Relaxed structures: CaCu6O8

In CaCu6O8, one Cu atom in 24 was replaced by Li or Fe. All runs used one cell of 60 atoms, in which the atoms and the lattice relaxed.

CaCu6O8 (Fm-3m), relaxed in HSE06:
{"group": "Fm-3m", "cell": {"a": 9.166}, "sites": [["Ca", "4a", 0, 0, 0], ["Cu", "24d", 0, 0.25, 0.25], ["O", "32f", 0.1465, 0.1465, 0.1465]]}

Li substituting for Cu in CaCu6O8 (Fm-3m), 1 in 24, relaxed in r2SCAN:
{"group": "Cmmm", "cell": {"a": 12.926, "b": 12.948, "c": 9.152}, "sites": [["Ca", "4g", 0.2479, 0, 0], ["Ca", "4j", 0, 0.2508, 0.5], ["Cu", "2b", 0, 0.5, 0], ["Cu", "2c", 0, 0.5, 0.5], ["Cu", "2d", 0, 0, 0.5], ["Cu", "4e", 0.25, 0.25, 0], ["Cu", "4f", 0.25, 0.25, 0.5], ["Cu", "16r", 0.1249, 0.3746, 0.2493], ["Cu", "16r", 0.1271, 0.1233, 0.2541], ["Li", "2a", 0, 0, 0], ["O", "8n", 0, 0.104, 0.354], ["O", "8n", 0, 0.3964, 0.3532], ["O", "8o", 0.104, 0.5, 0.1464], ["O", "8o", 0.1111, 0, 0.1573], ["O", "16r", 0.1459, 0.2496, 0.3542], ["O", "16r", 0.2498, 0.353, 0.1459]]}

Li substituting for Cu in CaCu6O8 (Fm-3m), 1 in 24, relaxed in PBEsol:
{"group": "Cmmm", "cell": {"a": 12.909, "b": 12.918, "c": 9.135}, "sites": [["Ca", "4g", 0.2479, 0, 0], ["Ca", "4j", 0, 0.2509, 0.5], ["Cu", "2b", 0, 0.5, 0], ["Cu", "2c", 0, 0.5, 0.5], ["Cu", "2d", 0, 0, 0.5], ["Cu", "4e", 0.25, 0.25, 0], ["Cu", "4f", 0.25, 0.25, 0.5], ["Cu", "16r", 0.1248, 0.3746, 0.2493], ["Cu", "16r", 0.1271, 0.1233, 0.2542], ["Li", "2a", 0, 0, 0], ["O", "8n", 0, 0.1043, 0.3545], ["O", "8n", 0, 0.3961, 0.3536], ["O", "8o", 0.1044, 0.5, 0.1457], ["O", "8o", 0.1111, 0, 0.1564], ["O", "16r", 0.1455, 0.2496, 0.3545], ["O", "16r", 0.2497, 0.3534, 0.1456]]}

Li substituting for Cu in CaCu6O8 (Fm-3m), 1 in 24, relaxed in HSE06:
{"group": "Cmmm", "cell": {"a": 12.948, "b": 12.969, "c": 9.172}, "sites": [["Ca", "4g", 0.2483, 0, 0], ["Ca", "4j", 0, 0.2507, 0.5], ["Cu", "2b", 0, 0.5, 0], ["Cu", "2c", 0, 0.5, 0.5], ["Cu", "2d", 0, 0, 0.5], ["Cu", "4e", 0.25, 0.25, 0], ["Cu", "4f", 0.25, 0.25, 0.5], ["Cu", "16r", 0.1253, 0.3744, 0.2495], ["Cu", "16r", 0.1272, 0.1235, 0.2539], ["Li", "2a", 0, 0, 0], ["O", "8n", 0, 0.1041, 0.352], ["O", "8n", 0, 0.3964, 0.3521], ["O", "8o", 0.1041, 0.5, 0.1486], ["O", "8o", 0.1119, 0, 0.159], ["O", "16r", 0.1464, 0.249, 0.3548], ["O", "16r", 0.2497, 0.1474, 0.1457]]}

Fe substituting for Cu in CaCu6O8 (Fm-3m), 1 in 24, spin-polarized, relaxed in r2SCAN (doubtful: the cells may be in different spin or electronic states, so their differences needn't come from the stated change):
{"group": "Cmmm", "cell": {"a": 12.919, "b": 12.941, "c": 9.186}, "sites": [["Ca", "4g", 0.2499, 0.5, 0], ["Ca", "4j", 0, 0.2497, 0.5], ["Cu", "2b", 0, 0.5, 0], ["Cu", "2c", 0, 0.5, 0.5], ["Cu", "2d", 0, 0, 0.5], ["Cu", "4e", 0.25, 0.25, 0], ["Cu", "4f", 0.25, 0.25, 0.5], ["Cu", "16r", 0.1244, 0.1253, 0.2493], ["Cu", "16r", 0.1247, 0.3754, 0.25], ["Fe", "2a", 0, 0, 0], ["O", "8n", 0, 0.103, 0.3578], ["O", "8n", 0, 0.3961, 0.3555], ["O", "8o", 0.1013, 0, 0.1398], ["O", "8o", 0.1037, 0.5, 0.1446], ["O", "16r", 0.1466, 0.2513, 0.3549], ["O", "16r", 0.2489, 0.3537, 0.1451]]}

Fe substituting for Cu in CaCu6O8 (Fm-3m), 1 in 24, spin-polarized, relaxed in PBEsol:
{"group": "Cmmm", "cell": {"a": 12.899, "b": 12.918, "c": 9.127}, "sites": [["Ca", "4g", 0.2494, 0.5, 0], ["Ca", "4j", 0, 0.2496, 0.5], ["Cu", "2b", 0, 0.5, 0], ["Cu", "2c", 0, 0.5, 0.5], ["Cu", "2d", 0, 0, 0.5], ["Cu", "4e", 0.25, 0.25, 0], ["Cu", "4f", 0.25, 0.25, 0.5], ["Cu", "16r", 0.1238, 0.1256, 0.2483], ["Cu", "16r", 0.1249, 0.3749, 0.2497], ["Fe", "2a", 0, 0, 0], ["O", "8n", 0, 0.1038, 0.3544], ["O", "8n", 0, 0.3956, 0.3545], ["O", "8o", 0.1013, 0, 0.1402], ["O", "8o", 0.1041, 0.5, 0.146], ["O", "16r", 0.1458, 0.2499, 0.3537], ["O", "16r", 0.25, 0.146, 0.1454]]}

Fe substituting for Cu in CaCu6O8 (Fm-3m), 1 in 24, spin-polarized, relaxed in HSE06 (doubtful: the cells may be in different spin or electronic states, so their differences needn't come from the stated change):
{"group": "Cmmm", "cell": {"a": 12.948, "b": 12.953, "c": 9.253}, "sites": [["Ca", "4g", 0.2499, 0.5, 0], ["Ca", "4j", 0, 0.25, 0.5], ["Cu", "2b", 0, 0.5, 0], ["Cu", "2c", 0, 0.5, 0.5], ["Cu", "2d", 0, 0, 0.5], ["Cu", "4e", 0.25, 0.25, 0], ["Cu", "4f", 0.25, 0.25, 0.5], ["Cu", "16r", 0.1248, 0.3753, 0.25], ["Cu", "16r", 0.1249, 0.125, 0.2502], ["Fe", "2a", 0, 0, 0], ["O", "8n", 0, 0.1013, 0.3611], ["O", "8n", 0, 0.3987, 0.3611], ["O", "8o", 0.1008, 0, 0.139], ["O", "8o", 0.1014, 0.5, 0.1389], ["O", "16r", 0.1487, 0.2502, 0.3601], ["O", "16r", 0.25, 0.1487, 0.1398]]}
